Relaxed structures: HfO2

In HfO2, every Hf atom was replaced by Ti, Zr or Sn. Each began in the structure of HfO2, and the atoms and the lattice relaxed within its symmetry.

TiO2 (P42/nmc), held on the lattice of HfO2, relaxed in PBE (VASP):
{"group": "P4_2/nmc", "origin": 2, "cell": {"a": 3.589, "c": 5.229}, "sites": [["O", "4d", 0.25, 0.25, 0.3984], ["Ti", "2b", 0.25, 0.75, 0.75]]}
